Relaxed structures: CoPtNiAl

Films of CoPtNiAl with (11-20) faces were cut to different thicknesses. Each has the bulk's composition, and bare surfaces. The in-plane lattice was held at the bulk's, and all atoms relaxed.

The (11-20) surface of CoPtNiAl (R3m), 4.0 Å film, spin-polarized, relaxed in PBEsol:
12
Lattice="8.1535 0 0 -0.8908 4.5821 0 0 0 15.6951" pbc="T T F"
Pt 4.159 0.011 6.428
Al 5.483 3.424 6.379
Ni 1.698 1.153 6.719
Co -0.424 2.284 6.775
Al 5.865 1.065 7.848
Pt 3.677 2.337 7.848
Ni 1.332 3.523 7.848
Co 7.239 4.531 7.848
Co -0.424 2.284 8.92
Ni 1.698 1.153 8.976
Pt 4.159 0.011 9.267
Al 5.483 3.424 9.316

The (11-20) surface of CoPtNiAl (R3m), 5.4 Å film, spin-polarized, relaxed in PBEsol:
16
Lattice="8.1535 0 0 -0.8908 4.5821 0 0 0 17.0426" pbc="T T F"
Al 5.511 3.412 6.334
Pt 4.147 0.011 6.439
Ni 1.675 1.161 6.824
Co -0.422 2.296 6.889
Pt 3.685 2.343 7.724
Al 5.896 1.067 7.751
Ni 1.312 3.512 7.809
Co 7.246 4.527 7.843
Ni 1.757 1.221 9.234
Co 7.691 2.236 9.199
Pt 4.131 0.052 9.319
Al 5.451 3.358 9.292
Co 0.024 0.005 10.154
Ni 1.23 3.452 10.218
Pt 3.702 2.302 10.604
Al 5.957 1.121 10.709

The (11-20) surface of CoPtNiAl (R3m), 6.7 Å film, spin-polarized, relaxed in PBEsol:
20
Lattice="8.1535 0 0 -0.8908 4.5821 0 0 0 18.3902" pbc="T T F"
Al 5.506 3.415 6.301
Pt 3.237 4.559 6.405
Ni 1.669 1.14 6.834
Co -0.431 2.359 6.9
Al 5.913 1.075 7.681
Pt 3.69 2.321 7.726
Ni 1.313 3.494 7.903
Co 7.246 4.556 7.925
Pt 4.148 0.059 9.195
Ni 1.709 1.17 9.195
Co -0.433 2.248 9.195
Al 5.501 3.379 9.195
Ni 1.313 3.494 10.488
Co 7.246 4.556 10.465
Al 5.913 1.075 10.709
Pt 3.69 2.321 10.664
Co -0.431 2.359 11.49
Ni 1.669 1.14 11.556
Pt 3.237 4.559 11.985
Al 5.506 3.415 12.089

The (11-20) surface of CoPtNiAl (R3m), 8.1 Å film, spin-polarized, relaxed in PBEsol:
24
Lattice="8.1535 0 0 -0.8908 4.5821 0 0 0 19.7377" pbc="T T F"
Al 5.49 3.4 6.282
Pt 3.217 4.542 6.416
Ni 1.641 1.183 6.857
Co -0.46 2.402 6.961
Al 5.906 1.062 7.65
Pt 3.685 2.307 7.716
Co 8.139 0.007 7.934
Ni 1.302 3.505 7.973
Al 5.55 3.373 9.148
Pt 4.16 0.037 9.206
Ni 1.725 1.139 9.241
Co -0.411 2.244 9.275
Pt 3.715 2.328 10.532
Ni 1.28 3.43 10.497
Co -0.857 4.535 10.463
Al 5.996 1.082 10.59
Ni 1.747 1.214 11.765
Co 7.693 2.298 11.804
Pt 4.131 0.016 12.022
Al 5.461 3.353 12.088
Co -0.015 0.111 12.777
Ni 1.196 3.474 12.881
Pt 3.663 2.251 13.322
Al 5.936 1.109 13.456
